Relaxed structures: CsNaSe

One point defect at a time was put into CsNaSe: Na vacancy; Se interstitial; H interstitial. The perfect cell has 24 atoms. Its lattice was held, and the atoms relaxed.

CsNaSe (P4/nmm), relaxed in r2SCAN:
{"group": "P4/nmm", "origin": 2, "cell": {"a": 4.989, "c": 8.128}, "sites": [["Cs", "2c", 0.25, 0.25, 0.3486], ["Na", "2a", 0.25, 0.75, 0], ["Se", "2c", 0.25, 0.25, 0.8057]]}

CsNaSe (P4/nmm), relaxed in PBEsol:
{"group": "P4/nmm", "origin": 2, "cell": {"a": 4.924, "c": 8.068}, "sites": [["Cs", "2c", 0.25, 0.25, 0.3493], ["Na", "2a", 0.25, 0.75, 0], ["Se", "2c", 0.25, 0.25, 0.8006]]}

A neutral Na vacancy in CsNaSe (P4/nmm), 24-atom cell, spin-polarized, relaxed in r2SCAN:
{"group": "I-4m2", "cell": {"a": 9.978, "c": 16.255}, "sites": [["Cs", "8i", 0, 0.2376, 0.833], ["Cs", "8i", 0, 0.2471, 0.3253], ["Na", "2b", 0, 0, 0.5], ["Na", "4f", 0, 0.5, 0.5043], ["Na", "8g", 0.248, 0.248, 0], ["Se", "8i", 0, 0.2495, 0.5986], ["Se", "8i", 0, 0.2642, 0.0987]]}

A neutral Na vacancy in CsNaSe (P4/nmm), 24-atom cell, spin-polarized, relaxed in PBEsol:
{"group": "I-4m2", "cell": {"a": 9.848, "c": 16.135}, "sites": [["Cs", "8i", 0, 0.2377, 0.8317], ["Cs", "8i", 0, 0.248, 0.3256], ["Na", "2b", 0, 0, 0.5], ["Na", "4f", 0, 0.5, 0.5028], ["Na", "8g", 0.2459, 0.2459, 0], ["Se", "8i", 0, 0.2503, 0.6004], ["Se", "8i", 0, 0.2632, 0.1022]]}

A neutral Se interstitial in CsNaSe (P4/nmm), 24-atom cell, relaxed in r2SCAN:
25
Lattice="0 9.9775 0 -9.9775 0 0 4.9888 4.9888 8.1277" pbc="T T T"
Na -7.553 2.363 0.131
Na -0.067 4.856 0.066
Na -7.57 7.433 0.061
Na -2.628 7.416 0.066
Na -5.12 9.908 0.131
Na -0.05 9.89 0.061
Se -4.635 2.848 0.886
Se -0.064 2.383 1.628
Se -0.168 7.315 1.56
Se -5.1 7.419 1.628
Se -5.832 1.651 2.529
Cs -7.441 4.84 2.832
Cs -2.575 4.908 2.836
Cs -2.643 10.019 2.832
Cs -8.015 9.446 3.152
Cs -4.947 7.471 5.221
Cs -0.013 12.514 5.221
Cs -0.18 7.304 5.393
Cs -5.047 12.413 5.716
Se -2.557 4.926 6.605
Se 2.417 4.88 6.564
Se -2.604 9.9 6.564
Se 2.399 9.882 6.638
Na 2.789 7.338 7.897
Na -0.145 10.272 7.897

A neutral Se interstitial in CsNaSe (P4/nmm), 24-atom cell, relaxed in PBEsol:
25
Lattice="0 9.8481 0 -9.8481 0 0 4.924 4.924 8.0676" pbc="T T T"
Na -7.454 2.335 0.113
Na -0.064 4.788 0.08
Na -7.485 7.346 0.066
Na -2.598 7.322 0.08
Na -0.04 9.75 0.066
Na -5.051 9.78 0.113
Se -4.547 2.839 0.872
Se -0.164 7.222 1.593
Se -0.05 2.342 1.666
Se -5.044 7.336 1.666
Se -5.756 1.63 2.509
Cs -7.334 4.768 2.819
Cs -2.536 4.85 2.807
Cs -2.618 9.9 2.819
Cs -7.901 9.334 3.142
Cs -4.878 7.364 5.174
Cs -0.022 12.356 5.174
Cs -0.164 7.222 5.364
Cs -4.999 12.235 5.659
Se 2.385 4.799 6.472
Se -2.527 4.859 6.502
Se -2.587 9.771 6.472
Se 2.35 9.736 6.587
Na 2.784 7.213 7.84
Na -0.173 10.17 7.84

A neutral H interstitial in CsNaSe (P4/nmm), 24-atom cell, spin-polarized, relaxed in r2SCAN:
25
Lattice="0 9.9775 0 -9.9775 0 0 4.9888 4.9888 8.1277" pbc="T T T"
Na -7.496 2.545 0.007
Na -2.507 7.588 0.03
Se -4.988 2.549 1.546
Se -0.027 2.549 1.546
Se -4.987 7.517 1.539
Se -0.028 7.517 1.539
Cs -2.507 5.005 2.795
Cs -7.496 10.017 2.769
Cs -2.507 10.049 2.807
Cs -7.496 5.131 2.88
Cs -4.896 7.484 5.245
Cs -0.118 7.484 5.245
H 2.481 8.526 5.224
Cs -5.001 12.527 5.268
Cs -0.014 12.527 5.268
Se -2.507 5.005 6.547
Se 2.481 4.996 6.543
Se -2.507 10.028 6.52
Se 2.481 10.043 6.543
Na 2.481 7.496 8.045
Na -0.011 5.031 8.106
Na 4.974 5.031 8.106
Na -4.966 10.015 8.118
Na -0.049 10.015 8.118
Na -2.507 12.507 8.107

A neutral H interstitial in CsNaSe (P4/nmm), 24-atom cell, spin-polarized, relaxed in PBEsol:
25
Lattice="0 9.8481 0 -9.8481 0 0 4.924 4.924 8.0676" pbc="T T T"
Na -7.399 2.511 0.007
Na -2.475 7.496 0.032
Se -4.922 2.516 1.582
Se -0.028 2.516 1.582
Se -4.923 7.42 1.564
Se -0.026 7.42 1.564
Cs -7.399 9.876 2.749
Cs -2.475 4.945 2.788
Cs -2.475 9.915 2.8
Cs -7.399 5.071 2.867
Cs -4.843 7.386 5.193
Cs -0.107 7.386 5.193
H 2.449 8.445 5.189
Cs -4.937 12.367 5.225
Cs -0.013 12.367 5.225
Se -2.475 9.894 6.428
Se 2.449 9.886 6.43
Se -2.475 4.942 6.456
Se 2.449 4.937 6.453
Na -0.012 4.969 8.046
Na 4.911 4.969 8.046
Na 2.449 7.39 8.008
Na -2.475 12.342 8.042
Na -4.901 9.882 8.058
Na -0.048 9.882 8.058
